Trigonal AlIn3NSb3 from first principles

AlIn3NSb3 was derived from In4AsSb3 (P-43m; itself made from InSb by substitution) by replacing 25% of the In by Al in an ordered pattern, then replacing As by N.

Method
We optimised the atoms and lattice with plane-wave PBEsol in our DFT code, keeping the symmetry. For comparison we relaxed it with the machine-learned potential PET-OMat-S+D3(BJ) and LDA (VASP).

Computing times, on virtual CPUs of a shared Intel Xeon (Granite Rapids) server
Method | k-points | One run
PBEsol (our DFT code) | 4×4×4 | 32 s on 1 CPU
LDA (VASP) | 4×4×4 | not given
HSE06 (VASP) | 2×2×2 | not given
PET-OMat-S+D3(BJ) | n/a | under 1 s on 1 CPU
One run is the wall time to compute the 8-atom cell from scratch, at fixed geometry with those k-points, plus any analysis of its bands, orbitals and charges, which differs between methods.

Structure
The crystal is trigonal (R3m). Its primitive cell in POSCAR format:
AlIn3NSb3
1.0
6.0007 -0.0011 0.0011
-0.0011 6.0007 -0.0011
0.0011 -0.0011 6.0007
N Al In Sb
1 1 3 3
Direct
0.9999 0.0001 0.9999
0.8185 0.1815 0.8185
0.2092 0.2349 0.2092
0.7651 0.7908 0.2092
0.2092 0.7908 0.7651
0.5191 0.0401 0.5191
0.5191 0.4809 0.9599
0.9599 0.4809 0.5191

Al has 1 N at 1.89 and 3 Sb at 2.68 Å; In has 1 N at 2.27 and 3 Sb at 2.81 to 2.88 Å.

Properties
Property | PBEsol | PET-OMat-S+D3(BJ) | LDA
Formation energy (eV/atom) | 0.049 | 0.043 | −0.009
Volume per atom (Å³) | 27.01 | 27.31 | 26.37
Highest TO phonon at Γ (cm⁻¹) | 599 | 599 | n/a

It has no band gap in PBEsol.

Stability
At 0 K, PET-OMat-S+D3(BJ) finds no imaginary vibration in a supercell of 64 atoms. In PBEsol it is unstable against its elements.